NbRhNi2 (Pmmn)

The starting structure is a calculated one, made by putting other elements into a structure from the Materials Project or the Crystallography Open Database and relaxing it with the learned potential PET-OMat.

Method
Structure relaxed by r2SCAN in our DFT code. Also run on that structure: the hybrid HSE06 (our DFT code). Relaxed separately: PBEsol (our DFT code) and the machine-learned potential SevenNet-l3i5.

Computing times, on virtual CPUs of a shared AMD EPYC server
Method | k-points | One run
r2SCAN (our DFT code) | 9×7×8 | 74 s on 1 CPU
r2SCAN (VASP) | 9×7×8 | not given
PBEsol (our DFT code) | 9×7×8 | 48 s on 1 CPU
r2SCAN (our DFT code, second run) | 9×7×8 | 44 s on 1 CPU
HSE06 (our DFT code) | 9×7×8 | 1.8 min on 8 CPUs
SevenNet-l3i5 | n/a | under 1 s on 1 CPU
One run is the wall time to compute the 8-atom cell from scratch, at fixed geometry with those k-points, plus any analysis of its bands, orbitals and charges, which differs between methods.

The properties listed below are for a state with no moment on Ni. HSE06 tends to make a metal's bands too wide and its moments too large, so a GGA is often nearer to measurement. The density of states is a broadened average over interpolated bands, and can be 20% or more from the value at the Fermi level itself.

Structure
The crystal is orthorhombic (Pmmn). Its primitive cell in extended XYZ format, in Å:
8
Lattice="4.2443 0 0 0 5.2609 0 0 0 4.6178" pbc="T T T"
Ni 2.122 1.322 3.038
Ni 0 1.308 1.58
Ni 2.122 3.939 3.038
Ni 0 3.953 1.58
Nb 2.122 2.63 0.756
Nb 0 0 3.862
Rh 2.122 0 0.834
Rh 0 2.63 3.784

Stability
At 0 K, PBEsol finds no imaginary vibration at the zone centre.

Properties
Property | r2SCAN | HSE06 | PBEsol | SevenNet-l3i5
Formation energy (eV/atom) | −0.378 | n/a | −0.401 | −0.373
Volume per atom (Å³) | 12.89 | n/a | 12.72 | 13.49
Bulk modulus (GPa) | n/a | n/a | 248 | 215
Density of states at E_F (states/eV per atom) | 0.45 | 0.29 | 0.47 | n/a
Shear modulus (GPa) | n/a | n/a | 100 | 52
Debye temperature from elasticity (K) | n/a | n/a | 447 | 328
Highest phonon at Γ (cm⁻¹) | n/a | n/a | 260 | 239

It has no band gap in r2SCAN, and the states at the Fermi level are mainly Ni d and Rh d. It has none in HSE06 either.